Computed properties of HgIn2S2Se2 (C2)

This crystal was modelled from HgAl2S2Se2 (C2; itself made from HgAl2S4 by substitution) by replacing Al by In.

Our DFT code relaxed the cell in PBE, with our DFT code's soft PAW datasets, plane waves to 420 eV, Gaussian smearing of 0.02 eV. That geometry also served for the hybrid PBE0 (our DFT code) and r2SCAN (VASP). A copy was also relaxed with the machine-learned potential SevenNet-0.

Computing times, on virtual CPUs of a shared Intel Xeon (Granite Rapids) server
Method | k-points | One run
PBE (our DFT code) | 5×5×6 | 2.1 min on 1 CPU
r2SCAN (VASP) | 5×5×6 | not given
PBE0 (our DFT code) | 3×3×4 | 4 min on 2 CPUs
SevenNet-0 | n/a | under 1 s on 1 CPU
One run is the wall time to compute the 7-atom cell from scratch, at fixed geometry with those k-points, plus any analysis of its bands, orbitals and charges, which differs between methods.

Spin-orbit coupling is left out of the properties listed below, though the crystal holds Hg. The formation energy's elemental references include the S8 molecule.

The crystal is monoclinic, C2 (No. 5), with a = 8.254 Å, b = 11.537 Å, c = 5.885 Å, β = 134.0°. Its sites are In 2b (0, 0.7474, 1/2), 2a (0, 0.5034, 0); S 4c (0.247, 0.6346, 0.009); Se 4c (0.221, 0.3635, 0.490); Hg 2a (0, 0.0030, 0). In has 2 S at 2.51 to 2.52 and 2 Se at 2.63 Å; Hg has 2 S at 2.61 and 2 Se at 2.70 Å.

Property | Method and value
Band gap (eV) | PBE gives 0.82, PBE0 gives 2.25, r2SCAN gives 1.16
Formation energy (eV/atom) | PBE gives −0.460, SevenNet-0 gives −0.459
Volume per atom (Å³) | PBE gives 28.82, SevenNet-0 gives 29.03
Bulk modulus (GPa) | PBE gives 26, SevenNet-0 gives 23
Harmonic-mean electron mass (m_e) | PBE gives 0.125, r2SCAN gives 0.150
Harmonic-mean hole mass (m_e) | PBE gives 0.29, r2SCAN gives 0.34
Shear modulus (GPa) | PBE gives 14, SevenNet-0 gives 12
Debye temperature from elasticity (K) | PBE gives 175, SevenNet-0 gives 164

In PBE the gap is direct; the valence edge is mainly Se p and S p.

At 0 K, PBE finds no imaginary vibration at the zone centre.